Cubic Li2ScInI6 from first principles

The starting structure is that of K2ScInI6 (Fm-3m), with K replaced by Li.

PBE: plane-wave DFT (VASP), gave the structure
HSE06: hybrid DFT (VASP), at the PBE geometry
PET-OMat-S: machine-learned potential, relaxed for itself

Computing times, on virtual CPUs of a shared server
Method | k-points | One run
PBE (VASP) | 4×4×4 | 2.8 min on 2 CPUs
HSE06 (VASP) | 2×2×2 | 5.9 min on 4 CPUs
PET-OMat-S | n/a | 1.4 s on 1 CPU
One run is the wall time to compute the 10-atom cell from scratch, at fixed geometry with those k-points, plus any analysis of its bands, orbitals and charges, which differs between methods.

A machine-learned potential finds that this structure, once disturbed, distorts and gains at least 276 meV per atom. Spin-orbit coupling is left out of the properties listed below, though the crystal holds I. The formation energy's elemental references include the I2 molecule.

data_Li2ScInI6
_symmetry_space_group_name_H-M 'Fm-3m'
_symmetry_Int_Tables_number 225
_cell_length_a 12.293
_cell_length_b 12.293
_cell_length_c 12.293
_cell_angle_alpha 90
_cell_angle_beta 90
_cell_angle_gamma 90
loop_
_atom_site_label
_atom_site_fract_x
_atom_site_fract_y
_atom_site_fract_z
Li1 0.25 0.25 0.25
Sc1 0 0 0
In1 0 0 0.5
I1 0 0 0.2346

Sc has 6 I at 2.88 Å; In has 6 I at 3.26 Å.

Band gap (eV): PBE gives 1.68, HSE06 gives 2.31
Formation energy (eV/atom): PBE gives −0.888, PET-OMat-S gives −0.890
Volume per atom (Å³): PBE gives 46.44, PET-OMat-S gives 46.56

In PBE the gap is nearly direct; the valence edge is mainly I p and In s; the conduction edge is mainly Li s and I s.

At 0 K, PET-OMat-S finds it unstable, with imaginary vibration at the zone centre (down to 134i cm⁻¹).